Relaxed structures: TiAg4

Films of TiAg4 with (100) faces were cut to different thicknesses. Each has the bulk's composition, and bare surfaces. Indices refer to the conventional cell of the ordered crystal (I4/m). On the cubic axes of the simpler crystal in which Ti and Ag aren't told apart, (100) is of the type {310}. The in-plane lattice was held at the bulk's, and all atoms relaxed.

TiAg4 (I4/m), relaxed in PBEsol:
{"group": "I4/m", "cell": {"a": 6.424, "c": 3.959}, "sites": [["Ag", "8h", 0.1033, 0.7033, 0.5], ["Ti", "2a", 0, 0, 0]]}

The (100) surface of TiAg4 (I4/m), 6.4 Å film, relaxed in r2SCAN:
10
Lattice="6.5007 0 0 0 3.9829 0 0 0 18.8238" pbc="T T F"
Ag 5.883 1.991 6.553
Ag 1.317 0 7.104
Ti 3.198 1.991 7.766
Ag 5.098 0 8.356
Ag 0.654 1.991 9.11
Ag 2.596 0 9.713
Ag 4.653 1.991 10.468
Ti 0.053 0 11.058
Ag 1.933 1.991 11.72
Ag 3.868 0 12.271

The (100) surface of TiAg4 (I4/m), 6.4 Å film, relaxed in PBEsol:
10
Lattice="6.4237 0 0 0 3.9589 0 0 0 18.8238" pbc="T T F"
Ag 5.827 1.979 6.59
Ag 1.298 0 7.147
Ti 3.186 1.979 7.794
Ag 5.05 0 8.377
Ag 0.65 1.979 9.119
Ag 2.561 0 9.705
Ag 4.585 1.979 10.447
Ti 0.026 0 11.03
Ag 1.913 1.979 11.677
Ag 3.808 0 12.234

The (100) surface of TiAg4 (I4/m), 9.6 Å film, relaxed in r2SCAN:
15
Lattice="6.5007 0 0 0 3.9829 0 0 0 22.0357" pbc="T T F"
Ag 5.917 1.991 6.533
Ag 1.337 0 7.084
Ti 3.222 1.991 7.79
Ag 5.115 0 8.322
Ag 0.674 1.991 9.096
Ag 2.592 0 9.695
Ag 4.587 1.991 10.33
Ti 0 0 11.018
Ag 1.913 1.991 11.706
Ag 3.909 0 12.341
Ag 5.826 1.991 12.94
Ag 1.385 0 13.713
Ti 3.279 1.991 14.246
Ag 5.163 0 14.951
Ag 0.584 1.991 15.503

The (100) surface of TiAg4 (I4/m), 9.6 Å film, relaxed in PBEsol:
15
Lattice="6.4237 0 0 0 3.9589 0 0 0 22.0357" pbc="T T F"
Ag 5.843 1.979 6.592
Ag 1.31 0 7.147
Ti 3.187 1.979 7.828
Ag 5.058 0 8.361
Ag 0.668 1.979 9.122
Ag 2.563 0 9.712
Ag 4.528 1.979 10.337
Ti 0 0 11.018
Ag 1.896 1.979 11.698
Ag 3.861 0 12.323
Ag 5.756 1.979 12.913
Ag 1.365 0 13.674
Ti 3.236 1.979 14.208
Ag 5.114 0 14.889
Ag 0.58 1.979 15.443

The (100) surface of TiAg4 (I4/m), 12.8 Å film, relaxed in r2SCAN:
20
Lattice="6.5007 0 0 0 3.9829 0 0 0 25.2476" pbc="T T F"
Ag 5.91 1.991 6.521
Ag 1.329 0 7.073
Ti 3.221 1.991 7.78
Ag 5.114 0 8.304
Ag 0.673 1.991 9.077
Ag 2.592 0 9.673
Ag 4.595 1.991 10.308
Ti 6.5 0 11.013
Ag 1.933 1.991 11.665
Ag 3.921 0 12.319
Ag 5.83 1.991 12.928
Ag 1.317 0 13.582
Ti 3.251 1.991 14.234
Ag 5.156 0 14.94
Ag 0.659 1.991 15.575
Ag 2.578 0 16.17
Ag 4.637 1.991 16.943
Ti 0.03 0 17.468
Ag 1.921 1.991 18.174
Ag 3.841 0 18.727

The (100) surface of TiAg4 (I4/m), 12.8 Å film, relaxed in PBEsol:
20
Lattice="6.4237 0 0 0 3.9589 0 0 0 25.2476" pbc="T T F"
Ag 5.841 1.979 6.596
Ag 1.305 0 7.154
Ti 3.19 1.979 7.833
Ag 5.06 0 8.362
Ag 0.669 1.979 9.122
Ag 2.565 0 9.709
Ag 4.537 1.979 10.337
Ti 6.422 0 11.03
Ag 1.913 1.979 11.678
Ag 3.874 0 12.321
Ag 5.761 1.979 12.926
Ag 1.299 0 13.569
Ti 3.214 1.979 14.217
Ag 5.099 0 14.911
Ag 0.647 1.979 15.539
Ag 2.542 0 16.126
Ag 4.576 1.979 16.885
Ti 0.022 0 17.415
Ag 1.906 1.979 18.094
Ag 3.794 0 18.652

The (100) surface of TiAg4 (I4/m), 16.1 Å film, relaxed in r2SCAN:
25
Lattice="6.5007 0 0 0 3.9829 0 0 0 28.4595" pbc="T T F"
Ag 5.912 1.991 6.504
Ag 1.329 0 7.056
Ti 3.219 1.991 7.754
Ag 5.114 0 8.286
Ag 0.673 1.991 9.062
Ag 2.591 0 9.655
Ag 4.594 1.991 10.288
Ti 6.498 0 10.996
Ag 1.933 1.991 11.648
Ag 3.918 0 12.297
Ag 5.827 1.991 12.904
Ag 1.324 0 13.562
Ti 3.25 1.991 14.23
Ag 5.177 0 14.897
Ag 0.673 1.991 15.556
Ag 2.583 0 16.162
Ag 4.567 1.991 16.811
Ti 0.003 0 17.464
Ag 1.907 1.991 18.172
Ag 3.909 0 18.805
Ag 5.827 1.991 19.398
Ag 1.387 0 20.173
Ti 3.282 1.991 20.705
Ag 5.171 0 21.404
Ag 0.589 1.991 21.956

The (100) surface of TiAg4 (I4/m), 16.1 Å film, relaxed in PBEsol:
25
Lattice="6.4237 0 0 0 3.9589 0 0 0 28.4595" pbc="T T F"
Ag 5.85 1.979 6.597
Ag 1.313 0 7.153
Ti 3.195 1.979 7.826
Ag 5.066 0 8.363
Ag 0.675 1.979 9.123
Ag 2.569 0 9.708
Ag 4.54 1.979 10.335
Ti 0 0 11.031
Ag 1.916 1.979 11.679
Ag 3.874 0 12.318
Ag 5.761 1.979 12.921
Ag 1.307 0 13.57
Ti 3.212 1.979 14.23
Ag 5.116 0 14.89
Ag 0.663 1.979 15.539
Ag 2.55 0 16.142
Ag 4.508 1.979 16.78
Ti 0 0 17.429
Ag 1.883 1.979 18.125
Ag 3.855 0 18.751
Ag 5.749 1.979 19.336
Ag 1.358 0 20.097
Ti 3.229 1.979 20.633
Ag 5.111 0 21.306
Ag 0.574 1.979 21.862
